Relaxed structures: YPt2Ge2

In YPt2Ge2, one Ge atom in 12 (4-fold site) was replaced by Zn, As or Pb. All runs used one cell of 30 atoms, in which the atoms and the lattice relaxed.

YPt2Ge2 (Cmme), relaxed in PBEsol:
{"group": "Cmme", "cell": {"a": 5.892, "b": 5.921, "c": 10.372}, "sites": [["Ge", "4b", 0.25, 0, 0.5], ["Ge", "4g", 0, 0.25, 0.1362], ["Pt", "4a", 0.25, 0, 0], ["Pt", "4g", 0, 0.25, 0.3676], ["Y", "4g", 0, 0.25, 0.7559]]}

YPt2Ge2 (Cmme), relaxed in r2SCAN:
{"group": "Cmme", "cell": {"a": 5.924, "b": 6.144, "c": 10.122}, "sites": [["Ge", "4b", 0.25, 0, 0.5], ["Ge", "4g", 0, 0.25, 0.1335], ["Pt", "4a", 0.25, 0, 0], ["Pt", "4g", 0, 0.25, 0.3726], ["Y", "4g", 0, 0.25, 0.7514]]}

Zn substituting for Ge (4-fold site) in YPt2Ge2 (Cmme), 1 in 12, relaxed in PBEsol:
{"group": "C222", "cell": {"a": 5.899, "b": 17.96, "c": 10.226}, "sites": [["Ge", "2c", 0, 0.5, 0.5], ["Ge", "4h", 0, 0.1619, 0.5], ["Ge", "4h", 0, 0.3339, 0.5], ["Ge", "4k", 0.25, 0.25, 0.8605], ["Ge", "8l", 0.2405, 0.0845, 0.1327], ["Pt", "2a", 0, 0, 0], ["Pt", "2b", 0, 0.5, 0], ["Pt", "4g", 0, 0.1734, 0], ["Pt", "4g", 0, 0.3371, 0], ["Pt", "4k", 0.25, 0.25, 0.6248], ["Pt", "8l", 0.2425, 0.4166, 0.3661], ["Y", "4k", 0.25, 0.25, 0.2518], ["Y", "8l", 0.2479, 0.0827, 0.7507], ["Zn", "2d", 0, 0, 0.5]]}

Zn substituting for Ge (4-fold site) in YPt2Ge2 (Cmme), 1 in 12, relaxed in r2SCAN:
{"group": "C222", "cell": {"a": 6.076, "b": 17.954, "c": 10.115}, "sites": [["Ge", "2c", 0, 0.5, 0.5], ["Ge", "4h", 0, 0.1608, 0.5], ["Ge", "4h", 0, 0.3342, 0.5], ["Ge", "4k", 0.25, 0.25, 0.8607], ["Ge", "8l", 0.2361, 0.0854, 0.1295], ["Pt", "2a", 0, 0, 0], ["Pt", "2b", 0, 0.5, 0], ["Pt", "4g", 0, 0.1769, 0], ["Pt", "4g", 0, 0.3394, 0], ["Pt", "4k", 0.25, 0.25, 0.621], ["Pt", "8l", 0.2413, 0.417, 0.3665], ["Y", "4k", 0.25, 0.25, 0.2551], ["Y", "8l", 0.2474, 0.0826, 0.75], ["Zn", "2d", 0, 0, 0.5]]}

As substituting for Ge (4-fold site) in YPt2Ge2 (Cmme), 1 in 12, relaxed in PBEsol:
{"group": "C222", "cell": {"a": 5.896, "b": 17.835, "c": 10.36}, "sites": [["As", "2d", 0, 0, 0.5], ["Ge", "2c", 0, 0.5, 0.5], ["Ge", "4h", 0, 0.1678, 0.5], ["Ge", "4h", 0, 0.3328, 0.5], ["Ge", "4k", 0.25, 0.25, 0.865], ["Ge", "8l", 0.2483, 0.083, 0.1358], ["Pt", "2a", 0, 0, 0], ["Pt", "2b", 0, 0.5, 0], ["Pt", "4g", 0, 0.1672, 0], ["Pt", "4g", 0, 0.3344, 0], ["Pt", "4k", 0.25, 0.25, 0.6333], ["Pt", "8l", 0.2492, 0.4156, 0.3673], ["Y", "4k", 0.25, 0.25, 0.2431], ["Y", "8l", 0.2479, 0.4164, 0.7568]]}

As substituting for Ge (4-fold site) in YPt2Ge2 (Cmme), 1 in 12, relaxed in r2SCAN:
{"group": "C222", "cell": {"a": 5.936, "b": 18.389, "c": 10.161}, "sites": [["As", "2d", 0, 0, 0.5], ["Ge", "2c", 0, 0.5, 0.5], ["Ge", "4h", 0, 0.1683, 0.5], ["Ge", "4h", 0, 0.3321, 0.5], ["Ge", "4k", 0.25, 0.25, 0.8686], ["Ge", "8l", 0.2487, 0.0826, 0.1343], ["Pt", "2a", 0, 0, 0], ["Pt", "2b", 0, 0.5, 0], ["Pt", "4g", 0, 0.1663, 0], ["Pt", "4g", 0, 0.3347, 0], ["Pt", "4k", 0.25, 0.25, 0.631], ["Pt", "8l", 0.2488, 0.4153, 0.3719], ["Y", "4k", 0.25, 0.25, 0.2456], ["Y", "8l", 0.2482, 0.4164, 0.7529]]}

Pb substituting for Ge (4-fold site) in YPt2Ge2 (Cmme), 1 in 12, relaxed in PBEsol:
{"group": "C222", "cell": {"a": 5.826, "b": 17.289, "c": 10.944}, "sites": [["Ge", "2c", 0, 0.5, 0.5], ["Ge", "4h", 0, 0.1693, 0.5], ["Ge", "4h", 0, 0.331, 0.5], ["Ge", "4k", 0.25, 0.25, 0.8623], ["Ge", "8l", 0.2497, 0.0832, 0.1351], ["Pb", "2d", 0, 0, 0.5], ["Pt", "2a", 0, 0, 0], ["Pt", "2b", 0, 0.5, 0], ["Pt", "4g", 0, 0.1671, 0], ["Pt", "4g", 0, 0.3329, 0], ["Pt", "4k", 0.25, 0.25, 0.6421], ["Pt", "8l", 0.2281, 0.4102, 0.3528], ["Y", "4k", 0.25, 0.25, 0.2359], ["Y", "8l", 0.2478, 0.0836, 0.7659]]}

Pb substituting for Ge (4-fold site) in YPt2Ge2 (Cmme), 1 in 12, relaxed in r2SCAN (doubtful: it relaxed to a cell whose proportions differ from the given one's by over 8%):
{"group": "C222", "cell": {"a": 5.897, "b": 18.297, "c": 10.473}, "sites": [["Ge", "2c", 0, 0.5, 0.5], ["Ge", "4h", 0, 0.1669, 0.5], ["Ge", "4h", 0, 0.3308, 0.5], ["Ge", "4k", 0.25, 0.25, 0.8633], ["Ge", "8l", 0.2456, 0.0839, 0.1289], ["Pb", "2d", 0, 0, 0.5], ["Pt", "2a", 0, 0, 0], ["Pt", "2b", 0, 0.5, 0], ["Pt", "4g", 0, 0.1709, 0], ["Pt", "4g", 0, 0.3334, 0], ["Pt", "4k", 0.25, 0.25, 0.6321], ["Pt", "8l", 0.2294, 0.41, 0.3576], ["Y", "4k", 0.25, 0.25, 0.245], ["Y", "8l", 0.2488, 0.4156, 0.7638]]}
